GaVC2 (P3m1)

The starting structure is that of SiC (P6_3mc), with Si replaced by equal parts of Ga and V in one ordered arrangement.

How was it computed?
PBEsol: plane-wave DFT (GPAW), gave the structure
PET-OMAD-S: machine-learned potential, relaxed for itself

Computing times, on virtual CPUs of a shared server
Method | k-points | One run
PBEsol (GPAW) | 12×12×4 | 2 min on 2 CPUs
PET-OMAD-S | n/a | under 1 s on 1 CPU
One run is the wall time to compute the 8-atom cell from scratch, at fixed geometry with those k-points, plus any analysis of its bands, orbitals and charges, which differs between methods.

The density of states is a broadened average over interpolated bands, and can be 20% or more from the value at the Fermi level itself. PBEsol: This metal's shear constants change too much with the k-mesh or smearing to give. The formation energy's elemental references include diamond-cubic C.

Where are the atoms?
The crystal is trigonal (P3m1). Its primitive cell in POSCAR format:
GaVC2
1.0
3.3941 0 0
-1.6971 2.9394 0
0 0 9.4521
C V Ga
4 2 2
Direct
0 0 0.7421
0.6667 0.3333 0.2303
0.3333 0.6667 0.5207
0.3333 0.6667 0.9519
0 0 0.944
0.3333 0.6667 0.7193
0.6667 0.3333 0.4525
0.3333 0.6667 0.1913

What is known of its stability?
At 0 K, PBEsol finds no imaginary vibration at the zone centre. In PBEsol it is unstable against its elements.

What does the calculation predict?
Property | PBEsol | PET-OMAD-S
Formation energy (eV/atom) | 0.497 | 0.421
Volume per atom (Å³) | 11.79 | 11.65
Bulk modulus (GPa) | 143 | 144
Density of states at E_F (states/eV per atom) | 0.28 | n/a
Highest phonon at Γ (cm⁻¹) | 693 | 701

It has no band gap in PBEsol. In Quantum ESPRESSO, PBEsol gives a formation energy of 0.430 eV/atom.